Computed properties of Sr3ZrIrO7 (I4mm)

This crystal was derived from Sr3ZrRuO7 (I4mm; itself made from Sr3Ru2O7 by substitution) by replacing Ru by Ir.

Method
PBEsol: plane-wave DFT, gave the structure
SevenNet-0: machine-learned potential, relaxed for itself
r2SCAN: meta-GGA DFT, at the PBEsol geometry

Computing times, on virtual CPUs of a shared Intel Xeon (Granite Rapids) server
Method | k-points | One run
PBEsol | 8×8×8 | 3.1 min on 2 CPUs
r2SCAN | 8×8×8 | 3.2 min on 4 CPUs
HSE06 | 5×5×5 | 2 min on 16 CPUs
SevenNet-0 | n/a | under 1 s on 1 CPU
One run is the wall time to compute the 12-atom cell from scratch, at fixed geometry with those k-points, plus any analysis of its bands, orbitals and charges, which differs between methods.

A machine-learned potential finds that this structure, once disturbed, distorts and gains at least 37 meV per atom. The density of states is a broadened average over interpolated bands, and can be 20% or more from the value at the Fermi level itself. The spins were started parallel, and another order may lie lower.

Structure
The crystal is tetragonal, I4mm (No. 107), with a = 4.018 Å, c = 20.584 Å. Its sites are O 4b (0, 1/2, 0.0977), 4b (0, 1/2, 0.4045), 2a (0, 0, 0.2001), 2a (0, 0, 0.9967), 2a (0, 0, 0.8024); Sr 2a (0, 0, 0.4952), 2a (0, 0, 0.3162), 2a (0, 0, 0.6874); Zr 2a (0, 0, 0.0982); Ir 2a (0, 0, 0.8995).

Stability
At 0 K, SevenNet-0 finds a vibration that is very soft or unstable.

Properties
Method | Formation energy (eV/atom) | Spin moment per atom (μB) | Volume per atom (Å³) | Density of states within 0.4 eV of E_F (states/eV per atom)
PBEsol | −2.541 | 0.04 | 13.85 | 0.31
SevenNet-0 | −2.466 | n/a | 14.65 | n/a
r2SCAN | n/a | 0.08 | n/a | 0.23

It has no band gap in PBEsol, and the states at the Fermi level are mainly Ir d and O p.